Mo8Rh4AlNi3 (I4/mmm)

Mo8Rh4AlNi3 was derived from W2RhCo (P4/mmm) by replacing W by Mo, then replacing Co by Al, then replacing 75% of the Al by Ni in an ordered pattern.

The geometry is from r2SCAN (our DFT code, 500 eV cutoff) under symmetry constraints. Single-point runs followed with the hybrid HSE06 (our DFT code). Values from PBEsol (our DFT code) follow a separate relaxation.

Computing times, on virtual CPUs of a shared Intel Xeon server
Method | k-points | One run
r2SCAN (our DFT code) | 6×6×6 | 3.6 min on 2 CPUs
r2SCAN (VASP) | 6×6×6 | not given
PBEsol (our DFT code) | 6×6×6 | 3.4 min on 1 CPU
HSE06 (our DFT code) | 6×6×6 | 11 min on 12 CPUs
One run is the wall time to compute the 16-atom cell from scratch, at fixed geometry with those k-points, plus any analysis of its bands, orbitals and charges, which differs between methods.

The properties listed below are for a state with no moment on Ni. HSE06 tends to make a metal's bands too wide and its moments too large, so a GGA is often nearer to measurement. The density of states is a broadened average over interpolated bands, and can be 20% or more from the value at the Fermi level itself.

The crystal is tetragonal (I4/mmm). Its primitive cell in fractional coordinates:
a, b, c = 5.4, 5.4, 8.582 Å; α, β, γ = 108.34°, 71.66°, 90°
Ni 0.25 0.75 0
Ni 0.25 0.25 0
Ni 0.75 0.75 0
Al 0.75 0.25 0
Rh 0.0024 0.9976 0.4952
Rh 0 0.5 0.5
Rh 0.5 0 0.5
Rh 0.4976 0.5024 0.5048
Mo 0.8816 0.1184 0.244
Mo 0.8816 0.6257 0.244
Mo 0.3743 0.1184 0.244
Mo 0.3743 0.6257 0.244
Mo 0.6184 0.3816 0.756
Mo 0.6184 0.8743 0.756
Mo 0.1257 0.3816 0.756
Mo 0.1257 0.8743 0.756

Formation energy (eV/atom): r2SCAN gives −0.060, PBEsol gives −0.088
Volume per atom (Å³): r2SCAN gives 14.01, PBEsol gives 13.80
Bulk modulus (GPa): PBEsol gives 262
Density of states within 0.4 eV of E_F (states/eV per atom): r2SCAN gives 0.82, HSE06 gives 0.63, PBEsol gives 0.87
Shear modulus (GPa): PBEsol gives 111

It has no band gap in r2SCAN, and the states at the Fermi level are mainly Mo d and Ni d. It has none in HSE06 either.

At 0 K, PBEsol finds no imaginary vibration at the zone centre. Its r2SCAN energy of mixing from Mo2RhAl and Mo2RhNi in the P4/mmm structure is +13 meV/atom.